Y4IrS3 (Cmmm)

The starting structure is a calculated one from the Alexandria database (agm006082226).

The geometry is from r2SCAN (VASP, 520 eV cutoff) under symmetry constraints. Values from PBEsol (Quantum ESPRESSO) and the machine-learned potential SevenNet-0 follow a separate relaxation.

Computing times, on virtual CPUs of a shared Intel Xeon server
Method | k-points | One run
r2SCAN (VASP) | 6×6×10 | not given
r2SCAN (GPAW) | 6×6×10 | 15 min on 8 CPUs
PBEsol (Quantum ESPRESSO) | 6×6×10 | not given
TM (VASP) | 6×6×10 | not given
rSCAN (VASP) | 6×6×10 | not given
SevenNet-0 | n/a | under 1 s on 1 CPU
One run is the wall time to compute the 8-atom cell from scratch, at fixed geometry with those k-points, plus any analysis of its bands, orbitals and charges, which differs between methods.

The formation energy's elemental references include the S8 molecule. The density of states is a broadened average over interpolated bands, and can be 20% or more from the value at the Fermi level itself.

The crystal is orthorhombic (Cmmm). Its primitive cell in POSCAR format:
Y4IrS3
1.0
4.02 -5.6518 0
4.02 5.6518 0
0 0 3.9228
S Y Ir
3 4 1
Direct
0 0 0.5
0 0.5 0
0.5 0 0
0.2621 0.2621 0
0.7379 0.7379 0
0.7441 0.2559 0.5
0.2559 0.7441 0.5
0.5 0.5 0.5

Property | Method and value
Formation energy (eV/atom) | r2SCAN gives −1.925, PBEsol gives −1.741, SevenNet-0 gives −1.730
Volume per atom (Å³) | r2SCAN gives 22.28, PBEsol gives 21.30, SevenNet-0 gives 22.22
Bulk modulus (GPa) | SevenNet-0 gives 75
Density of states at E_F (states/eV per atom) | r2SCAN gives 0.63, PBEsol gives 0.59

It has no band gap in r2SCAN.

At 0 K, SevenNet-0 finds no imaginary vibration in a supercell of 64 atoms.